Relaxed structures: LiTaO3

One point defect at a time was put into LiTaO3: Li vacancy; Ta vacancy; Li-on-Ta antisite. The perfect cell has 40 atoms. Its lattice was held, and the atoms relaxed.

A neutral Li vacancy in LiTaO3 (R3c), 40-atom cell, spin-polarized, relaxed in PBE (Quantum ESPRESSO):
{"group": "R3", "cell": {"a": 10.381, "c": 13.915}, "sites": [["Li", "3a", 0, 0, 0.7762], ["Li", "9b", 0.0022, 0.5003, 0.2819], ["Li", "9b", 0.0053, 0.501, 0.7822], ["O", "9b", 0.0012, 0.6906, 0.2374], ["O", "9b", 0.0028, 0.3125, 0.735], ["O", "9b", 0.0057, 0.8146, 0.7347], ["O", "9b", 0.01, 0.2064, 0.2324], ["O", "9b", 0.0173, 0.852, 0.4074], ["O", "9b", 0.0182, 0.1604, 0.9024], ["O", "9b", 0.1685, 0.0258, 0.5718], ["O", "9b", 0.1718, 0.1461, 0.0696], ["Ta", "3a", 0, 0, 0.4953], ["Ta", "3a", 0, 0, 0.999], ["Ta", "9b", 0.0027, 0.5009, 0.4975], ["Ta", "9b", 0.005, 0.5038, 0.9988]]}

A neutral Li-on-Ta antisite in LiTaO3 (R3c), 40-atom cell, relaxed in PBE (Quantum ESPRESSO):
{"group": "R3", "cell": {"a": 10.381, "c": 13.915}, "sites": [["Li", "3a", 0, 0, 0.2824], ["Li", "3a", 0, 0, 0.802], ["Li", "3a", 0, 0, 0.9986], ["Li", "9b", 0.0006, 0.5002, 0.7737], ["Li", "9b", 0.1755, 0.8215, 0.6173], ["O", "9b", 0.0007, 0.8129, 0.7384], ["O", "9b", 0.0012, 0.6873, 0.2414], ["O", "9b", 0.0052, 0.3166, 0.7349], ["O", "9b", 0.0068, 0.1884, 0.2361], ["O", "9b", 0.0165, 0.1642, 0.8939], ["O", "9b", 0.0215, 0.8593, 0.4038], ["O", "9b", 0.1725, 0.0258, 0.5696], ["O", "9b", 0.1727, 0.692, 0.736], ["Ta", "3a", 0, 0, 0.4997], ["Ta", "9b", 0.1666, 0.8318, 0.3318], ["Ta", "9b", 0.1692, 0.8292, 0.8307]]}
